Relaxed structures: W3MoO12

A uniaxial stress strained W3MoO12 along [100]. Positive strain is tensile. Indices refer to the conventional cell of the ordered crystal (Amm2). On the tetragonal axes of the simpler crystal in which Mo and W aren't told apart, [100] is of the type <100>. The atoms and the rest of the lattice relaxed, so that the only stress is the imposed one.

W3MoO12 (Amm2), -1% uniaxial strain along [100], relaxed in PBEsol (VASP):
{"group": "Amm2", "cell": {"a": 5.268, "b": 10.694, "c": 7.893}, "sites": [["Mo", "2b", 0.5, 0, 0.4649], ["O", "2b", 0.5, 0, 0.2455], ["O", "2b", 0.5, 0, 0.7442], ["O", "4d", 0, 0.2483, 0.7565], ["O", "8f", 0.2502, 0.1252, 0.0016], ["O", "8f", 0.2507, 0.1244, 0.4986], ["W", "2b", 0.5, 0, 0.9663], ["W", "4d", 0, 0.2493, 0.5325]]}

W3MoO12 (Amm2), -2% uniaxial strain along [100], relaxed in PBEsol (VASP):
{"group": "Amm2", "cell": {"a": 5.215, "b": 10.75, "c": 7.91}, "sites": [["Mo", "2b", 0.5, 0, 0.4639], ["O", "2b", 0.5, 0, 0.2452], ["O", "2b", 0.5, 0, 0.7439], ["O", "4d", 0, 0.2483, 0.7568], ["O", "8f", 0.2502, 0.1251, 0.0016], ["O", "8f", 0.2507, 0.1243, 0.4986], ["W", "2b", 0.5, 0, 0.9654], ["W", "4d", 0, 0.2493, 0.5336]]}

W3MoO12 (Amm2), -3% uniaxial strain along [100], relaxed in PBEsol (VASP):
{"group": "Amm2", "cell": {"a": 5.162, "b": 10.805, "c": 7.927}, "sites": [["Mo", "2b", 0.5, 0, 0.4629], ["O", "2b", 0.5, 0, 0.2448], ["O", "2b", 0.5, 0, 0.7436], ["O", "4d", 0, 0.2483, 0.7571], ["O", "8f", 0.2502, 0.1251, 0.0016], ["O", "8f", 0.2507, 0.1243, 0.4986], ["W", "2b", 0.5, 0, 0.9644], ["W", "4d", 0, 0.2493, 0.5346]]}

W3MoO12 (Amm2), -3% uniaxial strain along [100], other dimensions held, relaxed in PBEsol (VASP):
{"group": "Amm2", "cell": {"a": 5.162, "b": 10.639, "c": 7.876}, "sites": [["Mo", "2b", 0.5, 0, 0.4608], ["O", "2b", 0.5, 0, 0.2416], ["O", "2b", 0.5, 0, 0.7404], ["O", "4d", 0, 0.248, 0.7603], ["O", "8f", 0.2502, 0.1252, 0.0019], ["O", "8f", 0.2508, 0.1242, 0.4984], ["W", "2b", 0.5, 0, 0.9624], ["W", "4d", 0, 0.2492, 0.5365]]}
